Relaxed structures: Cd5SSe4

In Cd5SSe4, every Cd atom was replaced by Mg or Zn. Each began in the structure of Cd5SSe4, and the atoms and the lattice relaxed within its symmetry.

Cd5SSe4 (R3m), relaxed in HSE06 (our DFT code):
{"group": "R3m", "cell": {"a": 4.306, "c": 52.798}, "sites": [["Cd", "3a", 0, 0, 0], ["Cd", "3a", 0, 0, 0.2031], ["Cd", "3a", 0, 0, 0.4011], ["Cd", "3a", 0, 0, 0.6042], ["Cd", "3a", 0, 0, 0.8021], ["S", "3a", 0, 0, 0.6525], ["Se", "3a", 0, 0, 0.0505], ["Se", "3a", 0, 0, 0.2535], ["Se", "3a", 0, 0, 0.4515], ["Se", "3a", 0, 0, 0.8525]]}

Cd5SSe4 (R3m), relaxed in optB88-vdW (VASP):
{"group": "R3m", "cell": {"a": 4.334, "c": 53.117}, "sites": [["Cd", "3a", 0, 0, 0.0001], ["Cd", "3a", 0, 0, 0.1979], ["Cd", "3a", 0, 0, 0.3957], ["Cd", "3a", 0, 0, 0.599], ["Cd", "3a", 0, 0, 0.7968], ["S", "3a", 0, 0, 0.3474], ["Se", "3a", 0, 0, 0.1475], ["Se", "3a", 0, 0, 0.5486], ["Se", "3a", 0, 0, 0.7465], ["Se", "3a", 0, 0, 0.9496]]}

Cd5SSe4 (R3m), relaxed in r2SCANh (our DFT code):
{"group": "R3m", "cell": {"a": 4.292, "c": 52.628}, "sites": [["Cd", "3a", 0, 0, 0], ["Cd", "3a", 0, 0, 0.2031], ["Cd", "3a", 0, 0, 0.4011], ["Cd", "3a", 0, 0, 0.6042], ["Cd", "3a", 0, 0, 0.8021], ["S", "3a", 0, 0, 0.6525], ["Se", "3a", 0, 0, 0.0504], ["Se", "3a", 0, 0, 0.2535], ["Se", "3a", 0, 0, 0.4514], ["Se", "3a", 0, 0, 0.8525]]}

Mg5SSe4 (R3m), relaxed in HSE06 (our DFT code):
{"group": "R3m", "cell": {"a": 4.167, "c": 51.093}, "sites": [["Mg", "3a", 0, 0, 0.2032], ["Mg", "3a", 0, 0, 0.401], ["Mg", "3a", 0, 0, 0.6044], ["Mg", "3a", 0, 0, 0.8021], ["Mg", "3a", 0, 0, 0.9999], ["S", "3a", 0, 0, 0.6524], ["Se", "3a", 0, 0, 0.0503], ["Se", "3a", 0, 0, 0.2537], ["Se", "3a", 0, 0, 0.4514], ["Se", "3a", 0, 0, 0.8525]]}

Mg5SSe4 (R3m), relaxed in optB88-vdW (VASP):
{"group": "R3m", "cell": {"a": 4.174, "c": 51.181}, "sites": [["Mg", "3a", 0, 0, 0.0002], ["Mg", "3a", 0, 0, 0.1979], ["Mg", "3a", 0, 0, 0.3955], ["Mg", "3a", 0, 0, 0.599], ["Mg", "3a", 0, 0, 0.7968], ["S", "3a", 0, 0, 0.3476], ["Se", "3a", 0, 0, 0.1475], ["Se", "3a", 0, 0, 0.5486], ["Se", "3a", 0, 0, 0.7463], ["Se", "3a", 0, 0, 0.9497]]}

Mg5SSe4 (R3m), relaxed in r2SCANh (our DFT code):
{"group": "R3m", "cell": {"a": 4.158, "c": 50.984}, "sites": [["Mg", "3a", 0, 0, 0.0001], ["Mg", "3a", 0, 0, 0.1979], ["Mg", "3a", 0, 0, 0.3957], ["Mg", "3a", 0, 0, 0.599], ["Mg", "3a", 0, 0, 0.7968], ["S", "3a", 0, 0, 0.3476], ["Se", "3a", 0, 0, 0.1475], ["Se", "3a", 0, 0, 0.5486], ["Se", "3a", 0, 0, 0.7464], ["Se", "3a", 0, 0, 0.9497]]}

Zn5SSe4 (R3m), relaxed in HSE06 (our DFT code):
{"group": "R3m", "cell": {"a": 3.992, "c": 48.913}, "sites": [["S", "3a", 0, 0, 0.6523], ["Se", "3a", 0, 0, 0.0505], ["Se", "3a", 0, 0, 0.2535], ["Se", "3a", 0, 0, 0.4515], ["Se", "3a", 0, 0, 0.8525], ["Zn", "3a", 0, 0, 0.2031], ["Zn", "3a", 0, 0, 0.4011], ["Zn", "3a", 0, 0, 0.6043], ["Zn", "3a", 0, 0, 0.8021], ["Zn", "3a", 0, 0, 0]]}

Zn5SSe4 (R3m), relaxed in r2SCANh (our DFT code):
{"group": "R3m", "cell": {"a": 3.966, "c": 48.599}, "sites": [["S", "3a", 0, 0, 0.6523], ["Se", "3a", 0, 0, 0.0505], ["Se", "3a", 0, 0, 0.2535], ["Se", "3a", 0, 0, 0.4515], ["Se", "3a", 0, 0, 0.8525], ["Zn", "3a", 0, 0, 0.2031], ["Zn", "3a", 0, 0, 0.4011], ["Zn", "3a", 0, 0, 0.6043], ["Zn", "3a", 0, 0, 0.8021], ["Zn", "3a", 0, 0, 0.9999]]}
